Relaxed structures: Li2PbWO6

In Li2PbWO6, every Pb atom was replaced by Ti, Ge or Zr. Each began in the structure of Li2PbWO6, and the atoms and the lattice relaxed within its symmetry.

Li2GeWO6 (P4/m), held on the lattice of Li2PbWO6, relaxed in PBEsol (VASP):
{"group": "P4/m", "cell": {"a": 5.502, "c": 3.963}, "sites": [["Ge", "1a", 0, 0, 0], ["Li", "2f", 0, 0.5, 0.5], ["O", "1b", 0, 0, 0.5], ["O", "1d", 0.5, 0.5, 0.5], ["O", "4j", 0.2154, 0.2925, 0], ["W", "1c", 0.5, 0.5, 0]]}
